Relaxed structures: BaZrO3

In BaZrO3, every Zr atom was replaced by Ti or Sn. Each began in the structure of BaZrO3, and the atoms and the lattice relaxed within its symmetry.

BaTiO3 (Pm-3m), held on the lattice of BaZrO3, relaxed in PBE (VASP):
{"group": "Pm-3m", "cell": {"a": 4.236}, "sites": [["Ba", "1b", 0.5, 0.5, 0.5], ["O", "3d", 0, 0, 0.5], ["Ti", "1a", 0, 0, 0]]}
